Ta2Ni2Al (P4/mbm)

Ta2Ni2Al was built from Ta2Co2Al (P4/mbm) by replacing Co by Ni.

We optimised the atoms and lattice with plane-wave r2SCAN in VASP, keeping the symmetry. For comparison we relaxed it with the machine-learned potential MACE-MPA-0.

Computing times, on virtual CPUs of a shared AMD EPYC server
Method | k-points | One run
r2SCAN (VASP) | 4×4×10 | 6.6 min on 2 CPUs
TASK (VASP) | 4×4×10 | 12 min on 2 CPUs
MACE-MPA-0 | n/a | under 1 s on 1 CPU
One run is the wall time to compute the 10-atom cell from scratch, at fixed geometry with those k-points, plus any analysis of its bands, orbitals and charges, which differs between methods.

A machine-learned potential finds that this structure, once disturbed, distorts and gains at least 54 meV per atom. The properties listed below are for a state with no moment on Ni. The density of states is a broadened average over interpolated bands, and can be 20% or more from the value at the Fermi level itself.

The crystal is tetragonal (P4/mbm). Its primitive cell in extended XYZ format, in Å:
10
Lattice="-6.6208 0 0 0 -6.6208 0 0 0 3.2885" pbc="T T T"
Al 0 0 1.644
Al -3.31 -3.31 1.644
Ni -2.469 -5.78 1.644
Ni -4.151 -0.841 1.644
Ni -0.841 -2.469 1.644
Ni -5.78 -4.151 1.644
Ta -1.151 -4.462 0
Ta -5.47 -2.159 0
Ta -2.159 -1.151 0
Ta -4.462 -5.47 0

Property | r2SCAN | MACE-MPA-0
Formation energy (eV/atom) | −0.312 | −0.311
Volume per atom (Å³) | 14.42 | 14.61
Bulk modulus (GPa) | n/a | 190
Density of states at E_F (states/eV per atom) | 0.54 | n/a

It has no band gap in r2SCAN, and the states at the Fermi level are mainly Ta d and Ni d.

At 0 K, MACE-MPA-0 finds it unstable, with imaginary vibration in a supercell of 20 atoms (down to 78i cm⁻¹).